Relaxed structures: GeSi3O8

In GeSi3O8, every Ge atom was replaced by Ti, Zr or Sn. Each began in the structure of GeSi3O8, and the atoms and the lattice relaxed within its symmetry.

TiSi3O8 (P3), relaxed in PBEsol (VASP):
{"group": "P3", "cell": {"a": 5.243, "c": 8.912}, "sites": [["O", "1b", "1/3", "2/3", 0.2646], ["O", "1c", "2/3", "1/3", 0.746], ["O", "3d", 0, 0.543, 0.5063], ["O", "3d", 0.4084, 0.0175, 0.9899], ["Si", "1b", "1/3", "2/3", 0.4468], ["Si", "1c", "2/3", "1/3", 0.5651], ["Si", "1c", "2/3", "1/3", 0.9266], ["Ti", "1b", "1/3", "2/3", 0.0624]]}

ZrSi3O8 (P3), relaxed in PBEsol (VASP):
{"group": "P3", "cell": {"a": 5.306, "c": 9.157}, "sites": [["O", "1b", "1/3", "2/3", 0.2756], ["O", "1c", "2/3", "1/3", 0.7436], ["O", "3d", 0.395, 0.0328, 0.9824], ["O", "3d", 0.4993, 0, 0.5106], ["Si", "1b", "1/3", "2/3", 0.4527], ["Si", "1c", "2/3", "1/3", 0.5676], ["Si", "1c", "2/3", "1/3", 0.9196], ["Zr", "1b", "1/3", "2/3", 0.0621]]}

TiSi3O8 (P3), held on the lattice of GeSi3O8, relaxed in PBEsol (VASP):
{"group": "P3", "cell": {"a": 5.082, "c": 8.753}, "sites": [["O", "1b", "1/3", "2/3", 0.263], ["O", "1c", "2/3", "1/3", 0.7466], ["O", "3d", 0, 0.5879, 0.5057], ["O", "3d", 0.3787, 0.0202, 0.9912], ["Si", "1b", "1/3", "2/3", 0.4469], ["Si", "1c", "2/3", "1/3", 0.5641], ["Si", "1c", "2/3", "1/3", 0.929], ["Ti", "1b", "1/3", "2/3", 0.0598]]}
